Relaxed structures: Y2ZnAl

The crystal structure of Y2ZnAl was changed from Fm-3m to Imm2, Amm2 or P4/mmm. The composition was held, and the atoms and the lattice relaxed within each structure's symmetry.

Y2ZnAl (Fm-3m), relaxed in vdW-DF3-opt1 (Quantum ESPRESSO):
{"group": "Fm-3m", "cell": {"a": 7.103}, "sites": [["Al", "4b", 0, 0, 0.5], ["Y", "8c", 0.25, 0.25, 0.25], ["Zn", "4a", 0, 0, 0]]}

Y2ZnAl (Imm2), relaxed in PBEsol (our DFT code):
{"group": "Imm2", "cell": {"a": 3.555, "b": 4.859, "c": 10.327}, "sites": [["Al", "2b", 0, 0.5, 0.2186], ["Y", "2a", 0, 0, 0.9992], ["Y", "2b", 0, 0.5, 0.7753], ["Zn", "2a", 0, 0, 0.5364]]}

Y2ZnAl (Imm2), relaxed in vdW-DF3-opt1 (Quantum ESPRESSO):
{"group": "Imm2", "cell": {"a": 3.558, "b": 4.849, "c": 10.324}, "sites": [["Al", "2b", 0, 0.5, 0.2187], ["Y", "2a", 0, 0, 0.9995], ["Y", "2b", 0, 0.5, 0.7753], ["Zn", "2a", 0, 0, 0.536]]}

Y2ZnAl (Amm2), relaxed in vdW-DF3-opt1 (Quantum ESPRESSO):
{"group": "Amm2", "cell": {"a": 4.384, "b": 3.71, "c": 11.378}, "sites": [["Al", "2b", 0.5, 0, 0.5865], ["Y", "2a", 0, 0, 0.0002], ["Y", "2b", 0.5, 0, 0.306], ["Zn", "2a", 0, 0, 0.7226]]}

Y2ZnAl (P4/mmm), relaxed in vdW-DF3-opt1 (Quantum ESPRESSO):
{"group": "P4/mmm", "cell": {"a": 3.514, "c": 7.212}, "sites": [["Al", "1d", 0.5, 0.5, 0.5], ["Y", "2g", 0, 0, 0.2431], ["Zn", "1c", 0.5, 0.5, 0]]}
